Sm5Fe2Bi6 (Pbam)

The starting structure is that of Ca5Al2Sb6 (Pbam), with Ca replaced by Sm, Al replaced by Fe, and Sb replaced by Bi.

Method
VASP relaxed the atoms and the lattice in PBE, with PBE PAW potentials (Fe_pv, Sm_3, Bi), a 520 eV cutoff, Gaussian smearing of 0.1 eV and 2×2×6 k-points along the computed cell's own vectors. The spins are collinear and spin–orbit coupling is left out, so no moment has an orbital part. An atom's moment is the part within a sphere round it, so the atoms' moments needn't add up to the cell's. In a test, such moments on V to Ni lay typically 0.2 to 0.4 μB from measured ordered moments. In a test, a search of spin orders like the one below ended with antiparallel spins for three in four known antiferromagnets, and with parallel ones for seven in eight ferromagnets.

Computing times, on virtual CPUs of a shared server
Method | k-points | Work | Runs | Total CPU time
PBE (VASP) | 2×2×6 | 1 cell of 26 atoms, relaxed | 7 | 14 h
A total includes any relaxation, mostly from another method's geometry, and further runs for band edges, spin states, other properties or references, whose cells and meshes can differ.

The 4f electrons of Sm are frozen in the core, as in Sm³⁺, so no computed moment includes theirs. By Hund's rules the free ion has 0.71 μB, from spin and orbit together, and a crystal's field can lower that. The PBE formation energy is against the pure elements, each relaxed by the same method, and has no fitted corrections. In a test on known compounds, such values lay typically 0.05 eV per atom from measured enthalpies, and over 0.18 in one case of ten. It doesn't show whether the crystal is stable against other compounds.

Structure
The crystal is orthorhombic (Pbam). Its 26-atom cell in extended XYZ format, in Å:
26
Lattice="11.9954 0 0 0 14.6244 0 0 0 4.4128" pbc="T T T"
Fe 1.861 3.011 0
Fe 10.134 11.613 0
Fe 7.859 4.301 0
Fe 4.137 10.324 0
Sm 1.136 10.876 2.206
Sm 4.862 3.564 2.206
Sm 4.163 7.932 2.206
Sm 10.86 3.748 2.206
Sm 5.998 0 2.206
Sm 0 7.312 2.206
Sm 1.834 0.62 2.206
Sm 10.161 14.005 2.206
Sm 7.832 6.693 2.206
Sm 7.133 11.061 2.206
Bi 10.065 6.021 0
Bi 1.931 8.604 0
Bi 7.928 13.333 0
Bi 4.067 1.292 0
Bi 4.062 12.021 2.206
Bi 7.934 2.603 2.206
Bi 10.059 9.916 2.206
Bi 1.936 4.709 2.206
Bi 6.496 8.904 0
Bi 5.499 5.721 0
Bi 0.498 13.033 0
Bi 11.497 1.591 0

Spin moments in μB, without the 4f electrons of Sm, in the same order of atoms:
PBE: 2.73 −2.73 2.73 −2.73 0.04 −0.04 0.05 −0.04 0.00 0.00 −0.05 0.05 −0.05 0.04 0.02 −0.02 −0.02 0.02 −0.01 0.01 −0.01 0.01 −0.01 0.01 −0.01 0.01

Results
Net spin moment of the 26-atom cell, without the 4f electrons of Sm: PBE gives 0.00 μB
Formation energy: PBE gives −0.466 eV/atom
Volume: PBE gives 29.77 Å³ per atom

In PBE the state given has antiparallel spins that cancel, and no gap or one of under 0.1 eV. Its spins started with sizes of 3 μB on Fe. The crystal was first relaxed from a start with parallel spins, and two other patterns of signs were then tried at that geometry. The lower lay 16 meV per atom of Fe below the first state, so it was relaxed in its turn and is the one given. The first had parallel spins, with a net moment of 10.38 μB for this cell. An order that wasn't tried may lie lower. The relaxation kept the symmetry of the atoms and their starting spins. Any distortions of under 0.02 Å were then averaged out.